Relaxed structures: ScTi4Rh5

One point defect at a time was put into ScTi4Rh5: Ti vacancy (14-fold site); Ti-on-Rh antisite (site 2 of 3). The perfect cell has 40 atoms. Its lattice was held, and the atoms relaxed.

A neutral Ti vacancy (14-fold site) in ScTi4Rh5 (P4/mmm), 40-atom cell, relaxed in r2SCAN:
{"group": "I4mm", "cell": {"a": 5.999, "c": 33.634}, "sites": [["Rh", "8c", 0.248, 0.248, 0.1541], ["Rh", "8c", 0.2481, 0.2481, 0.2482], ["Rh", "8c", 0.2498, 0.2498, 0.3462], ["Rh", "8c", 0.2498, 0.2498, 0.9425], ["Rh", "8c", 0.2499, 0.2499, 0.5591], ["Sc", "2a", 0, 0, 0.001], ["Sc", "2a", 0, 0, 0.5011], ["Sc", "4b", 0, 0.5, 0.0007], ["Ti", "2a", 0, 0, 0.1048], ["Ti", "2a", 0, 0, 0.2967], ["Ti", "2a", 0, 0, 0.3966], ["Ti", "2a", 0, 0, 0.6067], ["Ti", "2a", 0, 0, 0.7011], ["Ti", "2a", 0, 0, 0.7952], ["Ti", "2a", 0, 0, 0.8963], ["Ti", "4b", 0, 0.5, 0.1043], ["Ti", "4b", 0, 0.5, 0.201], ["Ti", "4b", 0, 0.5, 0.2971], ["Ti", "4b", 0, 0.5, 0.3967]]}

A neutral Ti vacancy (14-fold site) in ScTi4Rh5 (P4/mmm), 40-atom cell, relaxed in PBEsol:
{"group": "I4mm", "cell": {"a": 5.946, "c": 33.512}, "sites": [["Rh", "8c", 0.2466, 0.2466, 0.1542], ["Rh", "8c", 0.2469, 0.2469, 0.2478], ["Rh", "8c", 0.2497, 0.2497, 0.5583], ["Rh", "8c", 0.2498, 0.2498, 0.9434], ["Rh", "8c", 0.25, 0.25, 0.8464], ["Sc", "2a", 0, 0, 0.001], ["Sc", "2a", 0, 0, 0.501], ["Sc", "4b", 0, 0.5, 0.0008], ["Ti", "2a", 0, 0, 0.1042], ["Ti", "2a", 0, 0, 0.2972], ["Ti", "2a", 0, 0, 0.3968], ["Ti", "2a", 0, 0, 0.6068], ["Ti", "2a", 0, 0, 0.7009], ["Ti", "2a", 0, 0, 0.795], ["Ti", "2a", 0, 0, 0.8965], ["Ti", "4b", 0, 0.5, 0.1043], ["Ti", "4b", 0, 0.5, 0.2009], ["Ti", "4b", 0, 0.5, 0.2971], ["Ti", "4b", 0, 0.5, 0.3969]]}

A neutral Ti-on-Rh antisite (site 2 of 3) in ScTi4Rh5 (P4/mmm), 40-atom cell, relaxed in r2SCAN:
{"group": "I4mm", "cell": {"a": 5.999, "c": 33.634}, "sites": [["Rh", "2a", 0, 0, 0.1058], ["Rh", "2a", 0, 0, 0.196], ["Rh", "2a", 0, 0, 0.3975], ["Rh", "2a", 0, 0, 0.5071], ["Rh", "2a", 0, 0, 0.5962], ["Rh", "2a", 0, 0, 0.6921], ["Rh", "2a", 0, 0, 0.8054], ["Rh", "2a", 0, 0, 0.9063], ["Rh", "2a", 0, 0, 0.9949], ["Rh", "4b", 0, 0.5, 0.0969], ["Rh", "4b", 0, 0.5, 0.1922], ["Rh", "4b", 0, 0.5, 0.3046], ["Rh", "4b", 0, 0.5, 0.4033], ["Rh", "4b", 0, 0.5, 0.4997], ["Sc", "8c", 0.2461, 0.2461, 0.7488], ["Ti", "2a", 0, 0, 0.3066], ["Ti", "8c", 0.2408, 0.2408, 0.0493], ["Ti", "8c", 0.2414, 0.2414, 0.4512], ["Ti", "8c", 0.2475, 0.2475, 0.8528], ["Ti", "8c", 0.2486, 0.2486, 0.6474]]}

A neutral Ti-on-Rh antisite (site 2 of 3) in ScTi4Rh5 (P4/mmm), 40-atom cell, relaxed in PBEsol:
{"group": "I4mm", "cell": {"a": 5.946, "c": 33.512}, "sites": [["Rh", "2a", 0, 0, 0.1048], ["Rh", "2a", 0, 0, 0.1957], ["Rh", "2a", 0, 0, 0.3979], ["Rh", "2a", 0, 0, 0.506], ["Rh", "2a", 0, 0, 0.5959], ["Rh", "2a", 0, 0, 0.6935], ["Rh", "2a", 0, 0, 0.8047], ["Rh", "2a", 0, 0, 0.9058], ["Rh", "2a", 0, 0, 0.9951], ["Rh", "4b", 0, 0.5, 0.0977], ["Rh", "4b", 0, 0.5, 0.1932], ["Rh", "4b", 0, 0.5, 0.3041], ["Rh", "4b", 0, 0.5, 0.4027], ["Rh", "4b", 0, 0.5, 0.4997], ["Sc", "8c", 0.2471, 0.2471, 0.7491], ["Ti", "2a", 0, 0, 0.3069], ["Ti", "8c", 0.2411, 0.2411, 0.0494], ["Ti", "8c", 0.242, 0.242, 0.451], ["Ti", "8c", 0.2472, 0.2472, 0.8525], ["Ti", "8c", 0.248, 0.248, 0.6477]]}
